Ni4In3Sn3 (P2/m)

Ni4In3Sn3 was modelled from Ni2In3 (P-3m1) by making a 1 + 1 superlattice of In and Sn (11-20) planes.

r2SCAN: meta-GGA DFT (our DFT code), gave the structure
HSE06: hybrid DFT (our DFT code), relaxed for itself
PBEsol: plane-wave DFT (our DFT code), relaxed for itself
PET-OMat-S: machine-learned potential, relaxed for itself

Computing times, on virtual CPUs of a shared AMD EPYC server
Method | k-points | One run
r2SCAN (our DFT code) | 7×6×4 | 91 s on 1 CPU
r2SCAN (VASP) | 7×6×4 | not given
PBEsol (our DFT code) | 7×6×4 | 56 s on 1 CPU
LAK (VASP) | 7×6×4 | not given
HSE06 (our DFT code) | 7×6×4 | 2 min on 6 CPUs
HISS (our DFT code) | 7×6×4 | 1.9 min on 6 CPUs
PET-OMat-S | n/a | under 1 s on 1 CPU
One run is the wall time to compute the 10-atom cell from scratch, at fixed geometry with those k-points, plus any analysis of its bands, orbitals and charges, which differs between methods.

The properties listed below are for a state with no moment on Ni. HSE06 tends to make a metal's bands too wide and its moments too large, so a GGA is often nearer to measurement. The density of states is a broadened average over interpolated bands, and can be 20% or more from the value at the Fermi level itself.

data_Ni4In3Sn3
_symmetry_space_group_name_H-M 'P2/m'
_symmetry_Int_Tables_number 10
_cell_length_a 5.275
_cell_length_b 4.415
_cell_length_c 7.671
_cell_angle_alpha 90
_cell_angle_beta 90.07
_cell_angle_gamma 90
loop_
_atom_site_label
_atom_site_fract_x
_atom_site_fract_y
_atom_site_fract_z
Ni1 0.1545 0 0.3359
Ni2 0.1505 0.5 0.832
Sn1 0 0 0
In1 0 0.5 0.5
Sn2 0.6535 0 0.3311
In2 0.35 0.5 0.1648

At 0 K, PBEsol finds no imaginary vibration at the zone centre.

Property | Method and value
Formation energy (eV/atom) | r2SCAN gives −0.123, HSE06 gives −0.200, PBEsol gives −0.173, PET-OMat-S gives −0.131
Volume per atom (Å³) | r2SCAN gives 17.87, HSE06 gives 17.77, PBEsol gives 17.67, PET-OMat-S gives 18.46
Bulk modulus (GPa) | PBEsol gives 103, PET-OMat-S gives 91
Density of states within 0.4 eV of E_F (states/eV per atom) | r2SCAN gives 0.39, HSE06 gives 0.30, PBEsol gives 0.41
Shear modulus (GPa) | PBEsol gives 39, PET-OMat-S gives 31
Debye temperature from elasticity (K) | PBEsol gives 271, PET-OMat-S gives 245

It has no band gap in r2SCAN. It has none in HSE06 or HISS either.